Crystal record: GdY3Lu4O12 (Pm)

This crystal was built from GdScO3 (Pnma) by replacing 75% of the Gd by Y in an ordered pattern, then replacing Sc by Lu.

The geometry is from PBEsol (420 eV cutoff) under symmetry constraints. Single-point runs followed with the hybrid HSE06. Values from the machine-learned potential SevenNet-0 follow a separate relaxation.

Computing times, on virtual CPUs of a shared AMD EPYC server
Method | k-points | One run
PBEsol | 6×5×6 | 3.5 min on 4 CPUs
r2SCAN | 6×5×6 | 2.3 min on 4 CPUs
HSE06 | 6×5×6 | 3.8 min on 16 CPUs
HISS | 6×5×6 | 3.5 min on 16 CPUs
SevenNet-0 | n/a | under 1 s on 1 CPU
One run is the wall time to compute the 20-atom cell from scratch, at fixed geometry with those k-points, plus any analysis of its bands, orbitals and charges, which differs between methods.

PBEsol: Without U the 4f levels lie too near the Fermi level. HSE06: An open 4f shell can settle in one of several states, which need not be the lowest. The spins were started parallel, and another order may lie lower.

The crystal is monoclinic (Pm). Its primitive cell in POSCAR format:
GdY3Lu4O12
1.0
5.8354 0 0.001
0 8.2212 0
0.0009 0 5.5596
O Lu Y Gd
12 4 3 1
Direct
0.4253 0.25 0.6413
0.576 0.75 0.3515
0.0754 0.75 0.148
0.9304 0.25 0.8523
0.1924 0.5802 0.6897
0.8104 0.4229 0.3146
0.3058 0.4225 0.1898
0.6899 0.5786 0.8129
0.6899 0.9214 0.8129
0.3058 0.0775 0.1898
0.8104 0.0771 0.3146
0.1924 0.9198 0.6897
0.9987 0.9994 0.9997
0.5 0.9988 0.4993
0.5 0.5012 0.4993
0.9987 0.5006 0.9997
0.058 0.25 0.4765
0.9437 0.75 0.5208
0.441 0.75 0.9772
0.5559 0.25 0.0202

At 0 K, SevenNet-0 finds it unstable, with imaginary vibration at the zone centre (down to 76i cm⁻¹).

Band gap (eV): PBEsol gives 3.04, HSE06 gives 6.15
Formation energy (eV/atom): PBEsol gives −3.551, SevenNet-0 gives −3.585
Spin moment per atom (μB): PBEsol gives 0.35, HSE06 gives 0.35
Volume per atom (Å³): PBEsol gives 13.34, SevenNet-0 gives 13.72

In PBEsol the valence edge is mainly O p and Lu f; the conduction edge is mainly Gd f.